Crystal record: Hf2SiGe (C2/m)

This crystal was built from Ti2SiGe (Pm; itself made from TiSi by substitution) by replacing Ti by Hf.

Method
VASP relaxed the cell in PBE, with PBE PAW potentials (Si, Ge_d, Hf_pv), a 500 eV cutoff, Gaussian smearing of 0.1 eV. A copy was also relaxed with the machine-learned potential MACE-MPA-0.

Computing times, on virtual CPUs of a shared server
Method | k-points | One run
PBE (VASP) | 12×12×10 | 4.3 min on 2 CPUs
MACE-MPA-0 | n/a | under 1 s on 1 CPU
One run is the wall time to compute the 4-atom cell from scratch, at fixed geometry with those k-points, plus any analysis of its bands, orbitals and charges, which differs between methods.

A machine-learned potential finds that this structure, once disturbed, distorts and gains at least 245 meV per atom. The relaxed crystal lies within 0.1 Å of the higher symmetry Immm. In a test of crystals so near a higher symmetry, about one in twenty had stopped over 1 meV per atom short of its minimum. The density of states is a broadened average over interpolated bands, and can be 20% or more from the value at the Fermi level itself. The Fermi velocity is from interpolated bands, which at times puts it 10 to 20% too low.

Structure
The crystal is monoclinic (C2/m). Its primitive cell in fractional coordinates:
a, b, c = 4.942, 4.942, 4.93 Å; α, β, γ = 120.16°, 120.16°, 46.74°
Si 0.25 0.25 0.6992
Hf 0.5027 0.5027 0.452
Hf 0.9973 0.9973 0.9465
Ge 0.75 0.75 0.1992

Stability
At 0 K, MACE-MPA-0 finds no imaginary vibration in a supercell of 32 atoms.

Properties
Property | PBE | MACE-MPA-0
Formation energy (eV/atom) | −0.455 | −0.447
Volume per atom (Å³) | 18.34 | 18.39
Bulk modulus (GPa) | n/a | 133
Density of states at E_F (states/eV per atom) | 0.45 | n/a
Mean Fermi velocity (10⁵ m/s) | 4.9 | n/a

It has no band gap in PBE, and the states at the Fermi level are mainly Hf d.